Relaxed structures: LaGdCuO4

Biaxial strain was applied to LaGdCuO4 in the (001) plane. Positive strain is tensile. The atoms and the rest of the lattice relaxed, so that the only stress is the imposed one.

LaGdCuO4 (I4mm), -1.5% biaxial strain in the (001) plane, spin-polarized, relaxed in PBE (VASP):
{"group": "I4mm", "cell": {"a": 3.904, "c": 12.431}, "sites": [["Cu", "2a", 0, 0, 0.9938], ["Gd", "2a", 0, 0, 0.3514], ["La", "2a", 0, 0, 0.6499], ["O", "4b", 0, 0.5, 0.256], ["O", "4b", 0, 0.5, 0.4964]]}

LaGdCuO4 (I4mm), -0.75% biaxial strain in the (001) plane, spin-polarized, relaxed in PBE (VASP):
{"group": "I4mm", "cell": {"a": 3.933, "c": 12.376}, "sites": [["Cu", "2a", 0, 0, 0.9938], ["Gd", "2a", 0, 0, 0.351], ["La", "2a", 0, 0, 0.6501], ["O", "4b", 0, 0.5, 0.256], ["O", "4b", 0, 0.5, 0.4966]]}

LaGdCuO4 (I4mm), +0.75% biaxial strain in the (001) plane, spin-polarized, relaxed in PBE (VASP):
{"group": "I4mm", "cell": {"a": 3.993, "c": 12.273}, "sites": [["Cu", "2a", 0, 0, 0.9939], ["Gd", "2a", 0, 0, 0.35], ["La", "2a", 0, 0, 0.6506], ["O", "4b", 0, 0.5, 0.2558], ["O", "4b", 0, 0.5, 0.4969]]}

LaGdCuO4 (I4mm), +1.5% biaxial strain in the (001) plane, spin-polarized, relaxed in PBE (VASP):
{"group": "I4mm", "cell": {"a": 4.023, "c": 12.225}, "sites": [["Cu", "2a", 0, 0, 0.994], ["Gd", "2a", 0, 0, 0.3495], ["La", "2a", 0, 0, 0.6508], ["O", "4b", 0, 0.5, 0.2557], ["O", "4b", 0, 0.5, 0.4971]]}

LaGdCuO4 (I4mm), +1.5% biaxial strain in the (001) plane, other dimensions held, spin-polarized, relaxed in PBE (VASP):
{"group": "I4mm", "cell": {"a": 4.023, "c": 12.323}, "sites": [["Cu", "2a", 0, 0, 0.9941], ["Gd", "2a", 0, 0, 0.3494], ["La", "2a", 0, 0, 0.651], ["O", "4b", 0, 0.5, 0.2557], ["O", "4b", 0, 0.5, 0.497]]}
